Sc4ZrTi2O12 (R-3)

Sc4ZrTi2O12 was modelled from La4Ti3O12 (R-3) by replacing La by Sc, then replacing 33.3% of the Ti by Zr in an ordered pattern.

PBE: plane-wave DFT (Quantum ESPRESSO), gave the structure
HSE06: hybrid DFT (our DFT code), at the PBE geometry
SevenNet-0+D3(BJ): machine-learned potential, relaxed for itself
r2SCAN: meta-GGA DFT (VASP), at the PBE geometry

Computing times, on virtual CPUs of a shared Intel Xeon (Granite Rapids) server
Method | k-points | One run
PBE (Quantum ESPRESSO) | 5×5×5 | 2.8 min on 8 CPUs
r2SCAN (VASP) | 5×5×5 | not given
HSE06 (our DFT code) | 3×3×3 | not given
SevenNet-0+D3(BJ) | n/a | under 1 s on 1 CPU
One run is the wall time to compute the 19-atom cell from scratch, at fixed geometry with those k-points, plus any analysis of its bands, orbitals and charges, which differs between methods.

The HSE06 k-mesh misses a band edge, which was reached by a step of 0.09 eV along the PBE bands.

Property | Method and value
Band gap (eV) | PBE gives 3.01, HSE06 gives 4.62, r2SCAN gives 3.37
Formation energy (eV/atom) | PBE gives −3.312, SevenNet-0+D3(BJ) gives −3.415
Volume per atom (Å³) | PBE gives 11.46, SevenNet-0+D3(BJ) gives 11.33
Bulk modulus (GPa) | SevenNet-0+D3(BJ) gives 177

In PBE the gap is indirect; the valence edge is mainly O p; the conduction edge is mainly Ti d.

At 0 K, SevenNet-0+D3(BJ) finds no imaginary vibration in a supercell of 76 atoms. Its PBE energy of mixing from Sc4Ti3O12 and Sc4Zr3O12 in the R-3 structure is −6 meV/atom.

Trigonal, R-3 (No. 148, hexagonal axes), with a = 5.247 Å, c = 27.398 Å
O 18f (0.0293, 0.3190, 0.2087), 18f (0.0398, 0.3461, 0.0449)
Zr 3a (0, 0, 0)
Ti 6c (0, 0, 0.4188)
Sc 6c (0, 0, 0.1511), 6c (0, 0, 0.2625)

Zr has 6 O at 2.12 Å; Sc has 6 O at 2.05 to 2.25 Å; Ti has 6 O at 1.96 to 2.03 Å.